Crystal record: ZrRuAg2 (I4/mmm)

This crystal was modelled from ZrRhAg2 (I4/mmm) by replacing Rh by Ru.

We optimised the atoms and lattice with plane-wave r2SCAN in our DFT code, keeping the symmetry. For comparison we relaxed it with the hybrid HSE06 (our DFT code).

Computing times, on virtual CPUs of a shared AMD EPYC server
Method | k-points | One run
r2SCAN (our DFT code) | 10×10×10 | 30 s on 1 CPU
MS2 (GPAW) | 10×10×10 | not given
HSE06 (our DFT code) | 8×8×8 | 30 s on 4 CPUs
PBEsol+DMFT (w2dynamics) | 14×14×14 | not given
One run is the wall time to compute the 4-atom cell from scratch, at fixed geometry with those k-points, plus any analysis of its bands, orbitals and charges, which differs between methods. DMFT's k-points and times are for primitive cells, which can have fewer atoms, and one run covers its bands and all the iterations of its loop.

The plasma energy is the unscreened one, from the bands' slopes on the Fermi surface, which was sampled on a fine grid of its own, and not on the k-mesh. It is not the plasmon's energy, which is shifted by transitions between bands. Among metals that have been measured, Drude fits to optical data mostly come within 10% of such values for simple and noble metals. They are up to about 40% lower for transition metals and their compounds, and lower still for strongly correlated ones. The mean over directions is a root mean square. The resistivity is only the part that phonons cause in a perfect, ordered crystal, by the Boltzmann equation with harmonic phonons and no thermal expansion. In tests, half of 74 compounds measured 1.1 to 2 times r2SCAN's value, or 1.2 to 2.1 times PBEsol's, in part from their defects. A quarter measured more, carbides often several times as much, and a few about a third less than was computed. The mean over directions is the inverse of the mean conductivity, and is near a polycrystal's value. HSE06 tends to make a metal's bands too wide and its moments too large, so a GGA is often nearer to measurement.

Property | Method and value
Formation energy (eV/atom) | r2SCAN gives −0.123, HSE06 gives −0.138
Volume per atom (Å³) | r2SCAN gives 16.91, HSE06 gives 16.87
Resistivity from phonons at 300 K (mean over directions), in μΩ cm | r2SCAN gives 19.5
Drude plasma energy (mean over directions), in eV | r2SCAN gives 3.44

It has no band gap in r2SCAN. It has none in HSE06 either. Dynamical mean-field theory (PBEsol+DMFT in w2dynamics; U = 4.7 eV and J = 0.62 eV on Ru d) describes the paramagnet at 600 K. Such results depend on U and J. The paramagnet is a Fermi liquid. It has a mass enhancement of 1.1 and no large unscreened d moment.

At 0 K, r2SCAN finds no imaginary vibration in a supercell of 256 atoms, though the machine-learned potential SevenNet-l3i5 finds it unstable, with imaginary vibration in a supercell of 32 atoms (down to 43i cm⁻¹).

The crystal is tetragonal (I4/mmm). Its primitive cell in fractional coordinates:
a, b, c = 3.822, 3.822, 5.361 Å; α, β, γ = 110.89°, 110.89°, 90°
Zr 0 0 0
Ru 0.5 0.5 0
Ag 0.75 0.25 0.5
Ag 0.25 0.75 0.5